Relaxed structures: MoSi2

Films of MoSi2 with (001) faces were cut to different thicknesses. Each has the bulk's composition, and bare surfaces. The in-plane lattice was held at the bulk's, and all atoms relaxed.

The (001) surface of MoSi2 (I4/mmm), 3.9 Å film, relaxed in PBE (Quantum ESPRESSO):
3
Lattice="3.2155 0 0 0 3.2155 0 0 0 15.5973" pbc="T T F"
Si 0 0 6.575
Mo 1.608 1.608 7.799
Si 0 0 9.023

The (001) surface of MoSi2 (I4/mmm), 7.9 Å film, relaxed in PBE (Quantum ESPRESSO):
6
Lattice="3.2155 0 0 0 3.2155 0 0 0 19.5341" pbc="T T F"
Si 0 0 6.613
Mo 1.608 1.608 7.831
Si 0 0 9.134
Si 1.608 1.608 10.4
Mo 0 0 11.703
Si 1.608 1.608 12.921

The (001) surface of MoSi2 (I4/mmm), 11.8 Å film, relaxed in PBE (Quantum ESPRESSO):
9
Lattice="3.2155 0 0 0 3.2155 0 0 0 23.4709" pbc="T T F"
Si 0 0 6.605
Mo 1.608 1.608 7.826
Si 0 0 9.116
Si 1.608 1.608 10.424
Mo 0 0 11.735
Si 1.608 1.608 13.047
Si 0 0 14.355
Mo 1.608 1.608 15.645
Si 0 0 16.866

The (001) surface of MoSi2 (I4/mmm), 15.7 Å film, relaxed in PBE (Quantum ESPRESSO):
12
Lattice="3.2155 0 0 0 3.2155 0 0 0 27.4078" pbc="T T F"
Si 0 0 6.598
Mo 1.608 1.608 7.827
Si 0 0 9.111
Si 1.608 1.608 10.417
Mo 0 0 11.733
Si 1.608 1.608 13.028
Si 0 0 14.38
Mo 1.608 1.608 15.674
Si 0 0 16.991
Si 1.608 1.608 18.296
Mo 0 0 19.58
Si 1.608 1.608 20.81
